Computed properties of V3In (Pm-3n)

V3In was built from Nb3Al (Pm-3n) by replacing Al by Ga, then replacing Nb by V, then replacing Ga by In.

Method
Our DFT code relaxed the cell in r2SCAN, with our DFT code's soft PAW datasets, plane waves to 500 eV, Gaussian smearing of 0.1 eV. A copy was also relaxed with the hybrid HSE06 (our DFT code) and PBEsol (our DFT code).

Computing times, on virtual CPUs of a shared Intel Xeon server
Method | k-points | One run
r2SCAN (our DFT code) | 8×8×8 | 53 s on 1 CPU
r2SCAN (VASP) | 8×8×8 | not given
PBEsol (our DFT code) | 8×8×8 | 40 s on 1 CPU
revTPSS (VASP) | 8×8×8 | not given
HSE06 (our DFT code) | 7×7×7 | 1.7 min on 6 CPUs
One run is the wall time to compute the 8-atom cell from scratch, at fixed geometry with those k-points, plus any analysis of its bands, orbitals and charges, which differs between methods.

A machine-learned potential finds that this structure, once disturbed, distorts and gains at least 9 meV per atom. HSE06 tends to make a metal's bands too wide and its moments too large, so a GGA is often nearer to measurement. The density of states is a broadened average over interpolated bands, and can be 20% or more from the value at the Fermi level itself.

Properties
Formation energy (eV/atom): r2SCAN gives 0.109, HSE06 gives 0.139, PBEsol gives 0.130
Volume per atom (Å³): r2SCAN gives 15.08, HSE06 gives 14.89, PBEsol gives 14.75
Density of states at E_F (states/eV per atom): r2SCAN gives 1.81, HSE06 gives 1.27, PBEsol gives 1.94
Highest phonon at Γ (cm⁻¹): r2SCAN gives 250, HSE06 gives 251, PBEsol gives 251

It has no band gap in r2SCAN, and the states at the Fermi level are mainly V d. It has none in HSE06 either. The hybrid sX-LDA in the program VASP has no result, as it failed a test of convergence.

Stability
At 0 K, r2SCAN finds no imaginary vibration at the zone centre, though PBEsol finds it unstable against strain. In r2SCAN it is unstable against its elements.

Structure
The crystal is cubic (Pm-3n). Its primitive cell in JSON:
{"lattice_angstrom": [[4.9414, 0.0, 0.0], [0.0, 4.9414, 0.0], [0.0, 0.0, 4.9414]], "species": ["In", "In", "V", "V", "V", "V", "V", "V"], "fractional": [[0.0, 0.0, 0.0], [0.5, 0.5, 0.5], [0.25, 0.0, 0.5], [0.75, 0.0, 0.5], [0.5, 0.75, 0.0], [0.5, 0.25, 0.0], [0.0, 0.5, 0.75], [0.0, 0.5, 0.25]]}